Crystal record: CsSnGaCl6 (P312)

CsSnGaCl6 was derived from CsPbInCl6 (P312) by replacing In by Ga, then replacing Pb by Sn.

Our DFT code relaxed the cell in r2SCAN, with our DFT code's soft PAW datasets, plane waves to 500 eV, Gaussian smearing of 0.02 eV. That geometry also served for the hybrid HSE06 (VASP). A copy was also relaxed with PBEsol (our DFT code).

Computing times, on virtual CPUs of a shared AMD EPYC server
Method | k-points | One run
r2SCAN (our DFT code) | 4×4×4 | 49 s on 1 CPU
PBEsol (our DFT code) | 4×4×4 | 33 s on 1 CPU
r2SCAN+SOC (our DFT code) | 4×4×4 | 54 s on 2 CPUs
MS-B86bl (VASP) | 4×4×4 | not given
HSE06 (VASP) | 3×3×2 | not given
N12-SX (VASP) | 3×3×2 | not given
HSE06+BSE (VASP) | 4×4×3 | not given
One run is the wall time to compute the 9-atom cell from scratch, at fixed geometry with those k-points, plus any analysis of its bands, orbitals and charges, which differs between methods. The time of a method with +BSE in its name includes its semilocal bands and screening, but not the run whose gap it borrows.

A machine-learned potential finds that this structure, once disturbed, distorts and gains at least 11 meV per atom.

The crystal is trigonal, P312 (No. 149), with a = 6.938 Å, c = 7.527 Å. Its sites are Cl 6l (0.6569, 0.0500, 0.314); Ga 1f (2/3, 1/3, 1/2); Cs 1a (0, 0, 0); Sn 1d (1/3, 2/3, 1/2). Cs has 6 Cl at 3.49 Å; Ga has 6 Cl at 2.39 Å; Sn has 6 Cl at 2.85 Å.

Property | r2SCAN | HSE06 | PBEsol
Band gap (eV) | 3.17 | 3.88 | 2.70
Formation energy (eV/atom) | −1.460 | n/a | −1.332
Volume per atom (Å³) | 34.87 | n/a | 33.85
Bulk modulus (GPa) | n/a | n/a | 15
Harmonic-mean electron mass (m_e) | 1.447 | n/a | 1.365
Mean electronic permittivity | 2.85 | n/a | 3.06

In r2SCAN the gap is indirect; the valence edge is mainly Cl p and Sn s; the conduction edge is mainly Ga s and Cl p. MS-B86bl in the program VASP disagrees on the harmonic-mean electron mass, giving 1.917 m_e. Excitons were added by the Bethe-Salpeter equation (HSE06+BSE, in VASP), on PBEsol bands moved rigidly to the gap of HSE06. In tests, such excitons' binding energies lay up to 35% above those of published calculations. The ions are held still. In a polar crystal their screening weakens the real binding, at times severalfold if it is well under 1 eV. The equation's k-mesh and limited bands can put its refractive index 5% off, or 10% near the absorption edge. HSE06's gap is often 1 to 3 eV too narrow in a wide-gap crystal, and about 1 eV in a thin film, which puts the excitons too low by as much, and an index up to 15% too high. In HSE06+BSE, the lowest direct exciton's binding energy is 1.26 eV, the lowest bright exciton's energy is 2.75 eV and the mean refractive index at 589 nm is 2.00. The binding energy counts from the smallest direct gap, and that exciton is bright.

At 0 K, r2SCAN finds it unstable, with imaginary vibration at the zone centre (down to 50i cm⁻¹).